Relaxed structures: BeSiSb2

In BeSiSb2, one Si atom in 8 was replaced by B, Al or Ga. All runs used one cell of 32 atoms, in which the atoms and the lattice relaxed.

B substituting for Si in BeSiSb2 (I-42d), 1 in 8, relaxed in r2SCAN (VASP):
{"group": "I-4", "cell": {"a": 8.147, "c": 23.194}, "sites": [["B", "2d", 0, 0.5, 0.75], ["Be", "4e", 0, 0, 0.2515], ["Be", "4f", 0, 0.5, 0.0027], ["Be", "8g", 0.2432, 0.253, 0.6271], ["Sb", "8g", 0.0111, 0.261, 0.6941], ["Sb", "8g", 0.0112, 0.7425, 0.435], ["Sb", "8g", 0.0112, 0.7369, 0.9379], ["Sb", "8g", 0.0115, 0.2368, 0.1873], ["Si", "2a", 0, 0, 0], ["Si", "2b", 0, 0, 0.5], ["Si", "2c", 0, 0.5, 0.25], ["Si", "8g", 0.2437, 0.7471, 0.6271]]}

B substituting for Si in BeSiSb2 (I-42d), 1 in 8, relaxed in PBEsol (VASP):
{"group": "I-4", "cell": {"a": 8.098, "c": 23.065}, "sites": [["B", "2d", 0, 0.5, 0.75], ["Be", "4e", 0, 0, 0.2518], ["Be", "4f", 0, 0.5, 0.003], ["Be", "8g", 0.2425, 0.2533, 0.6272], ["Sb", "8g", 0.0121, 0.261, 0.6946], ["Sb", "8g", 0.0124, 0.7353, 0.9379], ["Sb", "8g", 0.0126, 0.7415, 0.4348], ["Sb", "8g", 0.0129, 0.2352, 0.1872], ["Si", "2a", 0, 0, 0], ["Si", "2b", 0, 0, 0.5], ["Si", "2c", 0, 0.5, 0.25], ["Si", "8g", 0.2433, 0.747, 0.6272]]}

Al substituting for Si in BeSiSb2 (I-42d), 1 in 8, relaxed in r2SCAN (VASP):
{"group": "I-4", "cell": {"a": 8.225, "c": 23.454}, "sites": [["Al", "2d", 0, 0.5, 0.75], ["Be", "4e", 0, 0, 0.2508], ["Be", "4f", 0, 0.5, 0.5025], ["Be", "8g", 0.2461, 0.7492, 0.3754], ["Sb", "8g", 0.0104, 0.7408, 0.9364], ["Sb", "8g", 0.0105, 0.7357, 0.4392], ["Sb", "8g", 0.0107, 0.2392, 0.1878], ["Sb", "8g", 0.0113, 0.236, 0.6858], ["Si", "2a", 0, 0, 0], ["Si", "2b", 0, 0, 0.5], ["Si", "2c", 0, 0.5, 0.25], ["Si", "8g", 0.2466, 0.2498, 0.375]]}

Al substituting for Si in BeSiSb2 (I-42d), 1 in 8, relaxed in PBEsol (VASP):
{"group": "I-4", "cell": {"a": 8.177, "c": 23.326}, "sites": [["Al", "2d", 0, 0.5, 0.75], ["Be", "4e", 0, 0, 0.2507], ["Be", "4f", 0, 0.5, 0.5028], ["Be", "8g", 0.2458, 0.7488, 0.3755], ["Sb", "8g", 0.0116, 0.7342, 0.4393], ["Sb", "8g", 0.0117, 0.7398, 0.9362], ["Sb", "8g", 0.012, 0.238, 0.1878], ["Sb", "8g", 0.0128, 0.2344, 0.6858], ["Si", "2a", 0, 0, 0], ["Si", "2b", 0, 0, 0.5], ["Si", "2c", 0, 0.5, 0.25], ["Si", "8g", 0.2465, 0.2498, 0.375]]}

Ga substituting for Si in BeSiSb2 (I-42d), 1 in 8, relaxed in r2SCAN (VASP):
{"group": "I-4", "cell": {"a": 8.218, "c": 23.438}, "sites": [["Be", "4e", 0, 0, 0.2506], ["Be", "4f", 0, 0.5, 0.5021], ["Be", "8g", 0.2468, 0.7495, 0.3753], ["Ga", "2d", 0, 0.5, 0.75], ["Sb", "8g", 0.0103, 0.7405, 0.9365], ["Sb", "8g", 0.0106, 0.2392, 0.1877], ["Sb", "8g", 0.0106, 0.7362, 0.4389], ["Sb", "8g", 0.0117, 0.2369, 0.6863], ["Si", "2a", 0, 0, 0], ["Si", "2b", 0, 0, 0.5], ["Si", "2c", 0, 0.5, 0.25], ["Si", "8g", 0.247, 0.2492, 0.3749]]}

Ga substituting for Si in BeSiSb2 (I-42d), 1 in 8, relaxed in PBEsol (VASP):
{"group": "I-4", "cell": {"a": 8.17, "c": 23.309}, "sites": [["Be", "4e", 0, 0, 0.2505], ["Be", "4f", 0, 0.5, 0.5023], ["Be", "8g", 0.2466, 0.7491, 0.3754], ["Ga", "2d", 0, 0.5, 0.75], ["Sb", "8g", 0.0116, 0.7394, 0.9363], ["Sb", "8g", 0.0118, 0.7348, 0.439], ["Sb", "8g", 0.0118, 0.2379, 0.1877], ["Sb", "8g", 0.0132, 0.2357, 0.6864], ["Si", "2a", 0, 0, 0], ["Si", "2b", 0, 0, 0.5], ["Si", "2c", 0, 0.5, 0.25], ["Si", "8g", 0.2468, 0.2491, 0.3748]]}
